Magnetic moments of Li4Ni3O3F4 (I4/mmm)

The starting structure is Materials Project mp-753092.

VASP relaxed the atoms and the lattice in PBE+U, with PBE PAW potentials (Li_sv, O, F, Ni_pv), a 520 eV cutoff, Gaussian smearing of 0.05 eV, U = 6.2 eV on Ni d and 8×4×8 k-points along the computed cell's own vectors. r2SCAN was run once at that geometry, with no U, from the same starting spins. The spins are collinear and spin–orbit coupling is left out, so no moment has an orbital part. An atom's moment is the part within a sphere round it, so the atoms' moments needn't add up to the cell's. In a test, such moments on V to Ni lay typically 0.2 to 0.4 μB from measured ordered moments. In a test, a search of spin orders like the one below ended with antiparallel spins for three in four known antiferromagnets, and with parallel ones for seven in eight ferromagnets.

Computing times, on virtual CPUs of a shared Intel Xeon server
Method | k-points | Work | Runs | Total CPU time
PBE+U (VASP) | 8×4×8 | 1 cell of 28 atoms, relaxed | 8 | 19 h
r2SCAN (VASP) | 8×4×8 | 1 cell of 28 atoms, fixed geometry | 1 | 11 h
A total includes any relaxation, mostly from another method's geometry, and further runs for band edges, spin states, other properties or references, whose cells and meshes can differ.

The PBE+U formation energy is against the pure elements, each relaxed by the same method but with no U on Ni. It includes the fitted corrections of Wang et al. (2021) that the Materials Project uses: −0.687 eV for each O, −0.462 eV for each F and −2.541 eV for each Ni. In a test on known compounds, such values lay typically 0.05 eV per atom from measured enthalpies, and over 0.18 in one case of ten. It doesn't show whether the crystal is stable against other compounds.

Property | Method and value
Net spin moment of the 28-atom cell | PBE+U gives 0.00 μB, r2SCAN gives 0.00 μB
Formation energy | PBE+U gives −2.331 eV/atom
Volume | PBE+U gives 8.90 Å³ per atom

In PBE+U the state given has antiparallel spins that cancel, and a gap at the computed k-points. Its spins started with sizes of 3 μB on Ni. The cell was doubled to hold this order. The crystal was first relaxed from a start with parallel spins, and two other patterns of signs were then tried at that geometry. The lower lay 64 meV per atom of Ni below the first state, so it was relaxed in its turn and is the one given. The first had parallel spins, with a net moment of 12.00 μB for this cell. An order that wasn't tried may lie lower. The relaxation kept the symmetry of the atoms and their starting spins. Any distortions of under 0.02 Å were then averaged out.

The crystal is tetragonal (I4/mmm). Its 28-atom cell in fractional coordinates:
a, b, c = 2.939, 5.878, 14.579 Å; α, β, γ = 95.79°, 84.21°, 90°
Li 0.3546 0.3227 0.2907
Li 0.6454 0.1773 0.7093
Li 0.2161 0.392 0.5679
Li 0.7839 0.108 0.4321
Li 0.3546 0.8227 0.2907
Li 0.6454 0.6773 0.7093
Li 0.2161 0.892 0.5679
Li 0.7839 0.608 0.4321
O 0.4261 0.287 0.1479
O 0 0 0
O 0.5739 0.213 0.8521
O 0.4261 0.787 0.1479
O 0 0.5 0
O 0.5739 0.713 0.8521
F 0.8524 0.0738 0.2951
F 0.1476 0.4262 0.7049
F 0.7155 0.1422 0.569
F 0.2845 0.3578 0.431
F 0.8524 0.5738 0.2951
F 0.1476 0.9262 0.7049
F 0.7155 0.6422 0.569
F 0.2845 0.8578 0.431
Ni 0.9272 0.0364 0.1457
Ni 0.5 0.25 0
Ni 0.0728 0.4636 0.8543
Ni 0.9272 0.5364 0.1457
Ni 0.5 0.75 0
Ni 0.0728 0.9636 0.8543

Spin moments in μB, in the same order of atoms:
PBE+U: 0.00 0.00 0.00 0.00 0.00 0.00 0.00 0.00 0.03 0.00 0.03 −0.03 0.00 −0.03 0.02 0.02 0.00 0.00 −0.02 −0.02 0.00 0.00 1.75 1.75 1.75 −1.75 −1.75 −1.75
r2SCAN: 0.00 0.00 0.00 0.00 0.00 0.00 0.00 0.00 0.05 0.00 0.05 −0.05 0.00 −0.05 0.02 0.02 0.00 0.00 −0.02 −0.02 0.00 0.00 1.60 1.61 1.60 −1.60 −1.61 −1.60